Trigonal K2SrPbSi2O7 from first principles

K2SrPbSi2O7 was modelled from K2Pb2Ge2O7 (P-3) by replacing 50% of the Pb by Sr in an ordered pattern, then replacing Ge by Si.

How was it computed?
VASP relaxed the cell in r2SCAN, with PBE PAW potentials (O, Si, K_sv, Sr_sv, Pb_d), a 520 eV cutoff, Gaussian smearing of 0.02 eV. That geometry also served for the hybrid HSE06 (VASP). A copy was also relaxed with PBEsol (GPAW).

Computing times, on virtual CPUs of a shared Intel Xeon server
Method | k-points | One run
r2SCAN (VASP) | 5×5×3 | not given
PBEsol (GPAW) | 5×5×3 | 3.3 min on 2 CPUs
HSE06 (VASP) | 3×3×2 | not given
MN12-SX (VASP) | 3×3×2 | not given
One run is the wall time to compute the 13-atom cell from scratch, at fixed geometry with those k-points, plus any analysis of its bands, orbitals and charges, which differs between methods.

A machine-learned potential finds that this structure, once disturbed, distorts and gains at least 31 meV per atom. Spin-orbit coupling is left out of the properties listed below, though the crystal holds Pb. Optical values are for the mean permittivity over polarisations, from direct transitions, broadened by 0.1 eV or more, and lack excitons, local fields and phonons. They have a k-mesh of their own (8×8×4), which can leave them a few per cent off. For HSE06 they come from the transitions of r2SCAN, all moved by the difference between the direct gaps, which can jump by a few tenths of an eV where that gap changes its k-point or its bands. The onset of absorption is not the band gap. In tests on known crystals, it was typically 23% too low in PBEsol and 8% too low in r2SCAN, but 9% too high with the hybrid HSE06.

Where are the atoms?
Trigonal, P3 (No. 143), with a = 5.673 Å, c = 7.814 Å
O 1a (0, 0, 0.995), 3d (0.0727, 0.3037, 0.723), 3d (0.3031, 0.2371, 0.268)
K 1b (1/3, 2/3, 0.459), 1c (2/3, 1/3, 0.577)
Si 1a (0, 0, 0.206), 1a (0, 0, 0.776)
Sr 1b (1/3, 2/3, 0.903)
Pb 1c (2/3, 1/3, 0.112)

What does the calculation predict?
Band gap (eV): r2SCAN gives 3.63, HSE06 gives 4.62, PBEsol gives 3.28
Formation energy (eV/atom): r2SCAN gives −2.554, PBEsol gives −2.335
Volume per atom (Å³): r2SCAN gives 16.75, PBEsol gives 16.75
Onset of strong absorption (10 per μm), in eV: r2SCAN gives 4.20, HSE06 gives 5.15, PBEsol gives 3.79

In r2SCAN the gap is indirect; the valence edge is mainly O p; the conduction edge is mainly Pb p and O p.

What is known of its stability?
At 0 K, the machine-learned potential SevenNet-0 finds it unstable, with imaginary vibration at the zone centre (down to 72i cm⁻¹).